Relaxed structures: PbO2

In PbO2, one Pb atom in 8 was replaced by Si, Nb or Ta. All runs used one cell of 24 atoms, in which the atoms and the lattice relaxed.

Si substituting for Pb in PbO2 (Pnma), 1 in 8, relaxed in r2SCAN (VASP):
24
Lattice="0.2926 3.4017 5.5957 0.2926 -3.4017 5.5957 8.2116 0 0.4249" pbc="T T T"
O 1.144 -0.43 1.745
Pb 5.54 0.85 2.214
O 3.469 0.85 2.838
O 7.199 0.85 3.648
O 5.296 -1.026 3.698
Pb 3.141 -0.85 4.186
O 1.142 -1.24 4.804
Pb 7.265 -0.87 4.931
Pb 7.265 2.571 4.931
O 3.063 0.85 5.531
O 3.08 -2.551 5.629
Si 1.345 -2.551 6.151
O 7.707 0.85 6.335
O 7.681 -2.551 6.436
O 5.56 -0.852 6.459
O 5.56 2.553 6.459
Pb 1.457 0.85 7.059
O 1.436 -1.27 7.34
Pb 5.858 0.85 7.74
O 3.388 0.85 8.336
O 7.799 0.85 9.049
O 5.589 -0.675 9.293
Pb 3.433 -0.851 9.782
O 1.435 -0.461 10.4

Si substituting for Pb in PbO2 (Pnma), 1 in 8, relaxed in PBEsol (VASP):
24
Lattice="0.2991 3.397 5.595 0.2991 -3.397 5.595 8.2334 0 0.4333" pbc="T T T"
O 1.162 -0.426 1.762
Pb 5.567 0.849 2.237
O 3.466 0.849 2.81
O 5.312 -1.009 3.701
O 7.251 0.849 3.657
Pb 3.137 -0.848 4.163
O 1.143 -1.231 4.821
Pb 7.278 -0.871 4.95
Pb 7.278 2.569 4.95
O 3.078 0.849 5.52
O 3.098 -2.548 5.616
Si 1.357 -2.548 6.149
O 7.733 0.849 6.356
O 7.709 -2.548 6.459
O 5.577 -0.855 6.462
O 5.577 2.553 6.462
Pb 1.47 0.849 7.041
O 1.462 -1.273 7.357
Pb 5.895 0.849 7.75
O 3.412 0.849 8.315
O 7.827 0.849 9.061
O 5.611 -0.69 9.296
Pb 3.436 -0.851 9.758
O 1.442 -0.468 10.416

Nb substituting for Pb in PbO2 (Pnma), 1 in 8, relaxed in r2SCAN (VASP):
24
Lattice="0.101 3.5725 5.6626 0.101 -3.5725 5.6626 7.9792 0 0.1462" pbc="T T T"
O 1.171 -0.719 1.948
Pb 5.343 0.893 2.058
O 3.069 0.893 2.409
O 4.89 -0.942 3.511
O 6.908 0.893 3.608
Pb 2.738 -0.861 3.796
Pb 6.792 -0.917 4.869
Pb 6.792 2.703 4.869
O 0.985 -1.06 4.987
O 0.985 2.846 4.987
O 2.96 0.893 5.182
O 2.924 -2.679 5.379
O 7.283 0.893 6.315
O 7.362 -2.679 6.367
O 5.239 -0.899 6.433
O 5.239 2.685 6.433
Nb 1.443 -2.679 6.547
Pb 1.385 0.893 6.621
O 1.272 -1.067 7.61
Pb 5.428 0.893 7.726
O 3.058 0.893 8.164
O 4.991 -0.845 9.174
O 7.08 0.893 9.205
Pb 2.839 -0.925 9.458

Nb substituting for Pb in PbO2 (Pnma), 1 in 8, relaxed in PBEsol (VASP):
24
Lattice="0.0762 3.5551 5.6584 0.0762 -3.5551 5.6584 7.9862 0 0.1109" pbc="T T T"
O 1.169 -0.726 1.944
Pb 5.349 0.889 2.053
O 3.048 0.889 2.359
O 4.883 -0.921 3.492
O 6.932 0.889 3.581
Pb 2.708 -0.858 3.758
Pb 6.764 -0.91 4.86
Pb 6.764 2.687 4.86
O 0.965 -1.026 5.009
O 0.965 2.804 5.009
O 2.973 0.889 5.137
O 2.881 -2.666 5.334
O 7.355 -2.666 6.345
O 7.237 0.889 6.296
O 5.196 -0.906 6.408
O 5.196 2.683 6.408
Nb 1.427 -2.666 6.536
Pb 1.368 0.889 6.557
O 1.245 -1.051 7.602
Pb 5.4 0.889 7.71
O 3.048 0.889 8.117
O 4.959 -0.857 9.15
O 7.048 0.889 9.191
Pb 2.784 -0.92 9.417

Ta substituting for Pb in PbO2 (Pnma), 1 in 8, relaxed in r2SCAN (VASP):
24
Lattice="0.0816 3.5722 5.6526 0.0816 -3.5722 5.6526 7.9772 0 0.1183" pbc="T T T"
O 1.165 -0.73 1.953
Pb 5.33 0.893 2.038
O 3.036 0.893 2.371
O 4.876 -0.916 3.486
O 6.914 0.893 3.581
Pb 2.72 -0.869 3.78
Pb 6.774 -0.914 4.843
Pb 6.774 2.7 4.843
O 0.969 -1.108 4.984
O 0.969 2.894 4.984
O 2.905 0.893 5.148
O 2.936 -2.679 5.336
O 7.265 0.893 6.276
O 7.346 -2.679 6.351
O 5.218 -0.898 6.401
O 5.218 2.684 6.401
Ta 1.429 -2.679 6.52
Pb 1.361 0.893 6.621
O 1.247 -1.056 7.606
Pb 5.393 0.893 7.692
O 3.054 0.893 8.125
O 4.957 -0.87 9.138
O 7.028 0.893 9.172
Pb 2.802 -0.917 9.432

Ta substituting for Pb in PbO2 (Pnma), 1 in 8, relaxed in PBEsol (VASP):
24
Lattice="0.0598 3.5546 5.6504 0.0598 -3.5546 5.6504 7.981 0 0.0873" pbc="T T T"
O 1.16 -0.739 1.953
Pb 5.34 0.889 2.034
O 3.018 0.889 2.323
O 4.868 -0.899 3.468
O 6.934 0.889 3.562
Pb 2.691 -0.867 3.744
Pb 6.746 -0.908 4.839
Pb 6.746 2.685 4.839
O 0.951 -1.075 5.011
O 0.951 2.852 5.011
O 2.918 0.889 5.105
O 2.901 -2.666 5.292
O 7.335 -2.666 6.336
O 7.219 0.889 6.266
O 5.175 -0.903 6.38
O 5.175 2.681 6.38
Ta 1.42 -2.666 6.513
Pb 1.347 0.889 6.56
O 1.22 -1.039 7.603
Pb 5.369 0.889 7.681
O 3.046 0.889 8.081
O 4.928 -0.878 9.118
O 7.001 0.889 9.165
Pb 2.751 -0.911 9.394
